Crystal record: KCaSnNbO6 (F-43m)

KCaSnNbO6 was built from KCaZrNbO6 (F-43m) by replacing Zr by Sn.

Method
Quantum ESPRESSO relaxed the cell in PBEsol, with PseudoDojo 0.4.1 norm-conserving PBEsol pseudopotentials, cutoffs of 80 Ry for the orbitals and 320 Ry for the density, and Gaussian smearing of 0.02 eV. That geometry also served for the hybrid PBE0@PBE (GPAW) and r2SCAN (VASP). A copy was also relaxed with the machine-learned potential MACE-MPA-0.

Computing times, on virtual CPUs of a shared server
Method | k-points | One run
PBEsol (Quantum ESPRESSO) | 6×6×6 | 2.7 min on 2 CPUs
r2SCAN (VASP) | 6×6×6 | not given
PBE0@PBE (GPAW) | 3×3×3 | not given
MACE-MPA-0 | n/a | under 1 s on 1 CPU
One run is the wall time to compute the 10-atom cell from scratch, at fixed geometry with those k-points, plus any analysis of its bands, orbitals and charges, which differs between methods.

A machine-learned potential finds that this structure, once disturbed, distorts and gains at least 40 meV per atom.

Structure
The crystal is cubic (F-43m). Its primitive cell in POSCAR format:
KCaSnNbO6
1.0
0 4.0063 4.0063
4.0063 0 4.0063
4.0063 4.0063 0
O K Ca Sn Nb
6 1 1 1 1
Direct
0.7548 0.2452 0.2452
0.2452 0.7548 0.7548
0.2452 0.7548 0.2452
0.7548 0.2452 0.7548
0.2452 0.2452 0.7548
0.7548 0.7548 0.2452
0.25 0.25 0.25
0.75 0.75 0.75
0.5 0.5 0.5
0 0 0

Nb has 6 O at 1.97 Å; Sn has 6 O at 2.04 Å.

Stability
At 0 K, MACE-MPA-0 finds it unstable, with imaginary vibration at the zone centre (down to 182i cm⁻¹).

Properties
Property | Method and value
Band gap (eV) | PBEsol gives 3.49, PBE0@PBE gives 6.24, r2SCAN gives 3.92
Formation energy (eV/atom) | PBEsol gives −2.385, MACE-MPA-0 gives −2.415
Volume per atom (Å³) | PBEsol gives 12.86, MACE-MPA-0 gives 13.39

In PBEsol the gap is direct.